Relaxed structures: Sr2Au4AgSn3

In Sr2Au4AgSn3, every Sr atom was replaced by Ca, La or Eu. Each began in the structure of Sr2Au4AgSn3, and the atoms and the lattice relaxed within its symmetry.

Sr2Au4AgSn3 (P-4m2), relaxed in PBEsol (our DFT code):
{"group": "P-4m2", "cell": {"a": 4.677, "c": 10.963}, "sites": [["Ag", "1a", 0, 0, 0], ["Au", "1c", 0.5, 0.5, 0.5], ["Au", "1d", 0, 0, 0.5], ["Au", "2g", 0, 0.5, 0.8706], ["Sn", "1b", 0.5, 0.5, 0], ["Sn", "2g", 0, 0.5, 0.6299], ["Sr", "2g", 0, 0.5, 0.2517]]}

Ca2Au4AgSn3 (P-4m2), relaxed in r2SCAN (VASP):
{"group": "P-4m2", "cell": {"a": 4.499, "c": 11.635}, "sites": [["Ag", "1a", 0, 0, 0], ["Au", "1c", 0.5, 0.5, 0.5], ["Au", "1d", 0, 0, 0.5], ["Au", "2g", 0, 0.5, 0.8594], ["Ca", "2g", 0, 0.5, 0.2509], ["Sn", "1b", 0.5, 0.5, 0], ["Sn", "2g", 0, 0.5, 0.6339]]}

Ca2Au4AgSn3 (P-4m2), relaxed in HSE06 (our DFT code):
{"group": "P-4m2", "cell": {"a": 4.506, "c": 11.677}, "sites": [["Ag", "1a", 0, 0, 0], ["Au", "1c", 0.5, 0.5, 0.5], ["Au", "1d", 0, 0, 0.5], ["Au", "2g", 0, 0.5, 0.8585], ["Ca", "2g", 0, 0.5, 0.2526], ["Sn", "1b", 0.5, 0.5, 0], ["Sn", "2g", 0, 0.5, 0.6335]]}

La2Au4AgSn3 (P-4m2), unstable to distortion according to a learned potential, relaxed in r2SCAN (VASP):
{"group": "P-4m2", "cell": {"a": 4.608, "c": 11.238}, "sites": [["Ag", "1a", 0, 0, 0], ["Au", "1c", 0.5, 0.5, 0.5], ["Au", "1d", 0, 0, 0.5], ["Au", "2g", 0, 0.5, 0.8669], ["La", "2g", 0, 0.5, 0.2567], ["Sn", "1b", 0.5, 0.5, 0], ["Sn", "2g", 0, 0.5, 0.6339]]}

La2Au4AgSn3 (P-4m2), unstable to distortion according to a learned potential, relaxed in HSE06 (our DFT code):
{"group": "P-4m2", "cell": {"a": 4.596, "c": 11.286}, "sites": [["Ag", "1a", 0, 0, 0], ["Au", "1c", 0.5, 0.5, 0.5], ["Au", "1d", 0, 0, 0.5], ["Au", "2g", 0, 0.5, 0.866], ["La", "2g", 0, 0.5, 0.2577], ["Sn", "1b", 0.5, 0.5, 0], ["Sn", "2g", 0, 0.5, 0.6343]]}

Eu2Au4AgSn3 (P-4m2), spin-polarized, unstable to distortion according to a learned potential, relaxed in r2SCAN (VASP):
{"group": "P-4m2", "cell": {"a": 4.676, "c": 10.992}, "sites": [["Ag", "1a", 0, 0, 0], ["Au", "1c", 0.5, 0.5, 0.5], ["Au", "1d", 0, 0, 0.5], ["Au", "2g", 0, 0.5, 0.8701], ["Eu", "2g", 0, 0.5, 0.2545], ["Sn", "1b", 0.5, 0.5, 0], ["Sn", "2g", 0, 0.5, 0.6312]]}

Eu2Au4AgSn3 (P-4m2), spin-polarized, unstable to distortion according to a learned potential, relaxed in HSE06 (our DFT code):
{"group": "P-4m2", "cell": {"a": 4.704, "c": 11.051}, "sites": [["Ag", "1a", 0, 0, 0], ["Au", "1c", 0.5, 0.5, 0.5], ["Au", "1d", 0, 0, 0.5], ["Au", "2g", 0, 0.5, 0.8699], ["Eu", "2g", 0, 0.5, 0.2537], ["Sn", "1b", 0.5, 0.5, 0], ["Sn", "2g", 0, 0.5, 0.6305]]}

Ca2Au4AgSn3 (P-4m2), held on the lattice of Sr2Au4AgSn3, relaxed in PBEsol (our DFT code):
{"group": "P-4m2", "cell": {"a": 4.677, "c": 10.963}, "sites": [["Ag", "1a", 0, 0, 0], ["Au", "1c", 0.5, 0.5, 0.5], ["Au", "1d", 0, 0, 0.5], ["Au", "2g", 0, 0.5, 0.8701], ["Ca", "2g", 0, 0.5, 0.2563], ["Sn", "1b", 0.5, 0.5, 0], ["Sn", "2g", 0, 0.5, 0.631]]}

Ca2Au4AgSn3 (P-4m2), held on the lattice of Sr2Au4AgSn3, relaxed in r2SCAN (VASP):
{"group": "P-4m2", "cell": {"a": 4.732, "c": 11.001}, "sites": [["Ag", "1a", 0, 0, 0], ["Au", "1c", 0.5, 0.5, 0.5], ["Au", "1d", 0, 0, 0.5], ["Au", "2g", 0, 0.5, 0.8708], ["Ca", "2g", 0, 0.5, 0.2591], ["Sn", "1b", 0.5, 0.5, 0], ["Sn", "2g", 0, 0.5, 0.6309]]}

Ca2Au4AgSn3 (P-4m2), held on the lattice of Sr2Au4AgSn3, relaxed in HSE06 (our DFT code):
{"group": "P-4m2", "cell": {"a": 4.731, "c": 11.052}, "sites": [["Ag", "1a", 0, 0, 0], ["Au", "1c", 0.5, 0.5, 0.5], ["Au", "1d", 0, 0, 0.5], ["Au", "2g", 0, 0.5, 0.8698], ["Ca", "2g", 0, 0.5, 0.2584], ["Sn", "1b", 0.5, 0.5, 0], ["Sn", "2g", 0, 0.5, 0.6311]]}
